Crystal record: Rb3TlCl4 (I4/mmm)

The starting structure is a calculated one from the Alexandria database (agm006008358).

How was it computed?
r2SCAN: meta-GGA DFT (our DFT code), gave the structure
HSE06: hybrid DFT (VASP), at the r2SCAN geometry
PBEsol: plane-wave DFT (our DFT code), relaxed for itself

Computing times, on virtual CPUs of a shared AMD EPYC server
Method | k-points | One run
r2SCAN (our DFT code) | 5×5×5 | 69 s on 1 CPU
PBEsol (our DFT code) | 5×5×5 | 27 s on 1 CPU
mTASK (VASP) | 5×5×5 | not given
r2SCAN+SOC (our DFT code) | 5×5×5 | 2.1 min on 2 CPUs
DD-RSH-CAM (VASP) | 3×3×3 | not given
HSE06 (VASP) | 3×3×3 | not given
One run is the wall time to compute the 8-atom cell from scratch, at fixed geometry with those k-points, plus any analysis of its bands, orbitals and charges, which differs between methods. One run of DD-RSH-CAM (VASP) leaves out the run for its permittivity.

Spin-orbit coupling is left out of the properties listed below, though the crystal holds Tl.

Where are the atoms?
The crystal is tetragonal (I4/mmm). Its primitive cell in JSON:
{"lattice_angstrom": [[-3.2813, -6.5624, -3.2813], [3.2813, -6.5624, 3.2813], [-3.2813, 6.5624, 3.2813]], "species": ["Cl", "Cl", "Cl", "Cl", "Rb", "Rb", "Rb", "Tl"], "fractional": [[0.5, 0.0, 0.5], [0.0, 0.5, 0.5], [0.2536, 0.2536, 0.0], [0.7464, 0.7464, 0.0], [0.0, 0.0, 0.0], [0.75, 0.25, 0.5], [0.25, 0.75, 0.5], [0.5, 0.5, 0.0]]}

What does the calculation predict?
Property | r2SCAN | HSE06 | PBEsol
Band gap (eV) | 4.26 | 4.78 | 3.68
Formation energy (eV/atom) | −1.967 | n/a | −1.741
Volume per atom (Å³) | 35.33 | n/a | 34.02
Bulk modulus (GPa) | n/a | n/a | 18

In r2SCAN the gap is nearly direct; the valence edge is mainly Cl p and Tl s; the conduction edge is mainly Tl p. The hybrid DD-RSH-CAM in the program VASP disagrees on the band gap, giving 6.53 eV. mTASK in the program VASP disagrees on the band gap, giving 6.24 eV.

What is known of its stability?
At 0 K, r2SCAN finds a vibration that is very soft or unstable, though local-orbital rev-vdW-DF2 in the program CP2K finds no imaginary vibration at the zone centre.